Computed properties of FeNi2 (Cmcm)

This crystal was built from FeNi2 (I4/mmm; itself made from Ni by substitution) by rearranging the Fe and Ni atoms into a pattern of space group Cmcm.

The geometry is from PBE (VASP, 450 eV cutoff) under symmetry constraints. Values from the machine-learned potential SevenNet-0 follow a separate relaxation.

Computing times, on virtual CPUs of a shared server
Method | k-points | One run
PBE (VASP) | 10×10×10 | 3.3 min on 4 CPUs
SevenNet-0 | n/a | under 1 s on 1 CPU
One run is the wall time to compute the 6-atom cell from scratch, at fixed geometry with those k-points, plus any analysis of its bands, orbitals and charges, which differs between methods.

The density of states is a broadened average over interpolated bands, and can be 20% or more from the value at the Fermi level itself. The spins were started parallel, and another order may lie lower.

The crystal is orthorhombic (Cmcm). Its primitive cell in fractional coordinates:
a, b, c = 3.552, 3.544, 5.613 Å; α, β, γ = 71.6°, 90°, 90°
Fe 0 0.0034 0.9932
Fe 0.5 0.8299 0.3402
Ni 0.5 0.4987 0.0027
Ni 0 0.3347 0.3307
Ni 0 0.6662 0.6675
Ni 0.5 0.1671 0.6658

Property | PBE | SevenNet-0
Formation energy (eV/atom) | −0.064 | −0.054
Spin moment per atom (μB) | 1.33 | n/a
Volume per atom (Å³) | 11.18 | 11.06
Bulk modulus (GPa) | n/a | 151
Density of states within 0.4 eV of E_F (states/eV per atom) | 0.92 | n/a

It has no band gap in PBE, and the states at the Fermi level are mainly Ni d and Fe d. The force field EAM disagrees on the bulk modulus, giving 253 GPa.

The measured saturation moment per atom is 1.444 μB at 2 K (Wang, 2012; on samples of about this composition whose sites are disordered; it includes the orbital moment), while PBE gives 1.33 μB.

At 0 K, SevenNet-0 finds no imaginary vibration in a supercell of 48 atoms. In PBE another ordering, of space group Cmmm, lies 5 meV/atom lower.